Relaxed structures: TiWCP

One point defect at a time was put into TiWCP: C vacancy; P vacancy (next to 6 Ti). The perfect cell has 32 atoms. Its lattice was held, and the atoms relaxed.

A neutral C vacancy in TiWCP (P-6m2), 32-atom cell, relaxed in PBE (GPAW):
{"group": "P3m1", "cell": {"a": 6.374, "c": 11.427}, "sites": [["C", "1b", "1/3", "2/3", 0.2471], ["C", "3d", 0.3344, 0.1672, 0.252], ["C", "3d", 0.3351, 0.1675, 0.7493], ["P", "1a", 0, 0, 0.5012], ["P", "1c", "2/3", "1/3", 0.993], ["P", "3d", 0.0049, 0.5024, 0.5008], ["P", "3d", 0.167, 0.334, 0.9997], ["Ti", "1c", "2/3", "1/3", 0.3516], ["Ti", "1c", "2/3", "1/3", 0.6503], ["Ti", "3d", 0.1642, 0.3284, 0.6491], ["Ti", "3d", 0.1669, 0.3337, 0.3496], ["W", "1a", 0, 0, 0.1502], ["W", "1a", 0, 0, 0.8486], ["W", "3d", 0.0007, 0.5004, 0.8528], ["W", "3d", 0.5036, 0.0073, 0.1498]]}

A neutral P vacancy (next to 6 Ti) in TiWCP (P-6m2), 32-atom cell, relaxed in PBE (GPAW):
{"group": "P-6m2", "cell": {"a": 6.374, "c": 11.427}, "sites": [["C", "2h", "1/3", "2/3", 0.254], ["C", "6n", 0.3328, 0.1664, 0.2527], ["P", "1e", "2/3", "1/3", 0], ["P", "3j", 0.1663, 0.3326, 0], ["P", "3k", 0.003, 0.5015, 0.5], ["Ti", "2i", "2/3", "1/3", 0.3501], ["Ti", "6n", 0.1695, 0.339, 0.3491], ["W", "2g", 0, 0, 0.1531], ["W", "6n", 0.0017, 0.5009, 0.1504]]}
